Computed properties of Cs2KHfOF5 (I4mm)

This crystal was derived from Cs2KZrOF5 (I4mm) by replacing Zr by Hf.

Structure relaxed by HSE06 in the program VASP. Relaxed separately: r2SCAN (VASP) and the machine-learned potential SevenNet-l3i5+D3(BJ).

Computing times, on virtual CPUs of a shared Intel Xeon server
Method | k-points | One run
HSE06 (VASP) | 2×2×2 | not given
r2SCAN (VASP) | 6×6×6 | not given
MS2 (GPAW) | 6×6×6 | 12 min on 8 CPUs
mTASK (VASP) | 6×6×6 | not given
DD-r2SCANH (VASP) | 3×3×3 | not given
SevenNet-l3i5+D3(BJ) | n/a | under 1 s on 1 CPU
One run is the wall time to compute the 10-atom cell from scratch, at fixed geometry with those k-points, plus any analysis of its bands, orbitals and charges, which differs between methods. One run of DD-r2SCANH (VASP) leaves out the run for its permittivity. Semilocal runs correct the energies, forces and stresses of HSE06 (VASP) for a coarse k-mesh, and a single run's time leaves them out.

The HSE06 k-mesh is coarse, which can put its gap about 0.1 eV off.

data_Cs2KHfOF5
_symmetry_space_group_name_H-M 'I4mm'
_symmetry_Int_Tables_number 107
_cell_length_a 6.571
_cell_length_b 6.571
_cell_length_c 9.41
_cell_angle_alpha 90
_cell_angle_beta 90
_cell_angle_gamma 90
loop_
_atom_site_label
_atom_site_fract_x
_atom_site_fract_y
_atom_site_fract_z
O1 0 0 0.9632
F1 0 0 0.5332
F2 0.2817 0.2817 0.2419
K1 0 0 0.244
Hf1 0 0 0.7656
Cs1 0 0.5 0.0037

K has 5 F at 2.62 to 2.72 and 1 O at 2.64 Å; Hf has 5 F at 2.04 to 2.19 and 1 O at 1.86 Å.

At 0 K, PBEsol in the program VASP finds a vibration that is very soft or unstable.

Band gap (eV): HSE06 gives 6.32, r2SCAN gives 5.49
Formation energy (eV/atom): HSE06 gives −3.290, r2SCAN gives −3.447, SevenNet-l3i5+D3(BJ) gives −3.259
Volume per atom (Å³): HSE06 gives 20.32, r2SCAN gives 19.78, SevenNet-l3i5+D3(BJ) gives 20.26
Bulk modulus (GPa): HSE06 gives 32, r2SCAN gives 38
Harmonic-mean electron mass (m_e): r2SCAN gives 0.479
Shear modulus (GPa): HSE06 gives 17, r2SCAN gives 19

In HSE06 the gap is direct; the valence edge is mainly O p. The hybrid DD-r2SCANH in the program VASP disagrees on the band gap, giving 8.77 eV. Local-orbital LDA in the program SIESTA disagrees on the volume per atom, giving 18.17 Å³.